Relaxed structures: Co7NiCu4

The amount of Pd in Co7NiCu4 was varied, by putting it in place of one Co atom (site 4 of 7) in cells of 36 and 12 atoms. In each cell the atoms and the lattice relaxed.

Co7NiCu4 (P3m1), spin-polarized, relaxed in r2SCAN+rVV10:
{"group": "P3m1", "cell": {"a": 2.47, "c": 24.501}, "sites": [["Co", "1b", "1/3", "2/3", 0.0388], ["Co", "1b", "1/3", "2/3", 0.5427], ["Co", "1b", "1/3", "2/3", 0.7077], ["Co", "1c", "2/3", "1/3", 0.4628], ["Co", "1c", "2/3", "1/3", 0.6252], ["Co", "1c", "2/3", "1/3", 0.7878], ["Co", "1c", "2/3", "1/3", 0.9599], ["Cu", "1b", "1/3", "2/3", 0.377], ["Cu", "1b", "1/3", "2/3", 0.8738], ["Cu", "1c", "2/3", "1/3", 0.1246], ["Cu", "1c", "2/3", "1/3", 0.2915], ["Ni", "1b", "1/3", "2/3", 0.2081]]}

Co7NiCu4 (P3m1), spin-polarized, relaxed in HISS (doubtful: the run may have ended in a false, metastable or unconverged electronic or spin state):
{"group": "P3m1", "cell": {"a": 2.532, "c": 26.023}, "sites": [["Co", "1b", "1/3", "2/3", 0.0426], ["Co", "1b", "1/3", "2/3", 0.54], ["Co", "1b", "1/3", "2/3", 0.7078], ["Co", "1c", "2/3", "1/3", 0.4577], ["Co", "1c", "2/3", "1/3", 0.6259], ["Co", "1c", "2/3", "1/3", 0.7901], ["Co", "1c", "2/3", "1/3", 0.9599], ["Cu", "1b", "1/3", "2/3", 0.373], ["Cu", "1b", "1/3", "2/3", 0.8759], ["Cu", "1c", "2/3", "1/3", 0.1272], ["Cu", "1c", "2/3", "1/3", 0.2906], ["Ni", "1b", "1/3", "2/3", 0.2093]]}

Pd substituting for Co (site 4 of 7) in Co7NiCu4 (P3m1), 4.76% Pd, spin-polarized, relaxed in r2SCAN:
{"group": "P31m", "cell": {"a": 4.322, "c": 24.606}, "sites": [["Co", "1a", 0, 0, 0.0392], ["Co", "1a", 0, 0, 0.2105], ["Co", "1a", 0, 0, 0.5389], ["Co", "2b", "1/3", "2/3", 0.0392], ["Co", "2b", "1/3", "2/3", 0.2108], ["Co", "2b", "1/3", "2/3", 0.3748], ["Co", "2b", "1/3", "2/3", 0.5386], ["Co", "3c", 0, 0.3334, 0.9608], ["Co", "3c", 0, 0.3397, 0.4599], ["Co", "3c", 0, 0.34, 0.2897], ["Cu", "1a", 0, 0, 0.7093], ["Cu", "1a", 0, 0, 0.8753], ["Cu", "2b", "1/3", "2/3", 0.7093], ["Cu", "2b", "1/3", "2/3", 0.8753], ["Cu", "3c", 0, 0.3334, 0.1251], ["Cu", "3c", 0, 0.3334, 0.6242], ["Ni", "3c", 0, 0.3333, 0.7922], ["Pd", "1a", 0, 0, 0.3748]]}

Pd substituting for Co (site 4 of 7) in Co7NiCu4 (P3m1), 4.76% Pd, spin-polarized, relaxed in PBEsol:
{"group": "P31m", "cell": {"a": 4.296, "c": 24.378}, "sites": [["Co", "1a", 0, 0, 0.0399], ["Co", "1a", 0, 0, 0.2112], ["Co", "1a", 0, 0, 0.5377], ["Co", "2b", "1/3", "2/3", 0.0399], ["Co", "2b", "1/3", "2/3", 0.2109], ["Co", "2b", "1/3", "2/3", 0.3744], ["Co", "2b", "1/3", "2/3", 0.538], ["Co", "3c", 0, 0.3333, 0.9617], ["Co", "3c", 0, 0.3397, 0.2898], ["Co", "3c", 0, 0.3398, 0.459], ["Cu", "1a", 0, 0, 0.7089], ["Cu", "1a", 0, 0, 0.8762], ["Cu", "2b", "1/3", "2/3", 0.7089], ["Cu", "2b", "1/3", "2/3", 0.8762], ["Cu", "3c", 0, 0.3332, 0.6232], ["Cu", "3c", 0, 0.3332, 0.1255], ["Ni", "3c", 0, 0.3334, 0.7925], ["Pd", "1a", 0, 0, 0.3744]]}

Pd substituting for Co (site 4 of 7) in Co7NiCu4 (P3m1), 4.76% Pd, spin-polarized, relaxed in r2SCAN+rVV10:
{"group": "P31m", "cell": {"a": 4.307, "c": 24.508}, "sites": [["Co", "1a", 0, 0, 0.0393], ["Co", "1a", 0, 0, 0.2104], ["Co", "1a", 0, 0, 0.539], ["Co", "2b", "1/3", "2/3", 0.0393], ["Co", "2b", "1/3", "2/3", 0.2107], ["Co", "2b", "1/3", "2/3", 0.3748], ["Co", "2b", "1/3", "2/3", 0.5388], ["Co", "3c", 0, 0.3334, 0.9608], ["Co", "3c", 0, 0.3396, 0.46], ["Co", "3c", 0, 0.3398, 0.2897], ["Cu", "1a", 0, 0, 0.7092], ["Cu", "1a", 0, 0, 0.8753], ["Cu", "2b", "1/3", "2/3", 0.7093], ["Cu", "2b", "1/3", "2/3", 0.8753], ["Cu", "3c", 0, 0.3334, 0.6243], ["Cu", "3c", 0, 0.3334, 0.125], ["Ni", "3c", 0, 0.3333, 0.7922], ["Pd", "1a", 0, 0, 0.3748]]}

Pd substituting for Co (site 4 of 7) in Co7NiCu4 (P3m1), 14.3% Pd, spin-polarized, relaxed in r2SCAN:
12
Lattice="2.5239 0 0 -1.262 2.1858 0 0 0 24.7446" pbc="T T T"
Co 0 1.457 0.994
Cu 1.262 0.729 3.086
Ni 0 1.457 5.118
Cu 1.262 0.729 7.145
Cu 0 1.457 9.226
Co 1.262 0.729 11.323
Co 0 1.457 13.24
Pd 1.262 0.729 15.47
Co 0 1.457 17.699
Co 1.262 0.729 19.62
Cu 0 1.457 21.723
Co 1.262 0.729 23.823

Pd substituting for Co (site 4 of 7) in Co7NiCu4 (P3m1), 14.3% Pd, spin-polarized, relaxed in PBEsol:
12
Lattice="2.5103 0 0 -1.2552 2.174 0 0 0 24.5241" pbc="T T T"
Co 0 1.449 0.969
Cu 1.255 0.725 3.038
Ni 0 1.449 5.064
Cu 1.255 0.725 7.085
Cu 0 1.449 9.162
Co 1.255 0.725 11.231
Co 0 1.449 13.13
Pd 1.255 0.725 15.341
Co 0 1.449 17.551
Co 1.255 0.725 19.451
Cu 0 1.449 21.524
Co 1.255 0.725 23.599

Pd substituting for Co (site 4 of 7) in Co7NiCu4 (P3m1), 14.3% Pd, spin-polarized, relaxed in r2SCAN+rVV10:
12
Lattice="2.5152 0 0 -1.2576 2.1782 0 0 0 24.6401" pbc="T T T"
Co 0 1.452 0.992
Cu 1.258 0.726 3.073
Ni 0 1.452 5.097
Cu 1.258 0.726 7.116
Cu 0 1.452 9.186
Co 1.258 0.726 11.272
Co 0 1.452 13.185
Pd 1.258 0.726 15.404
Co 0 1.452 17.623
Co 1.258 0.726 19.54
Cu 0 1.452 21.631
Co 1.258 0.726 23.721
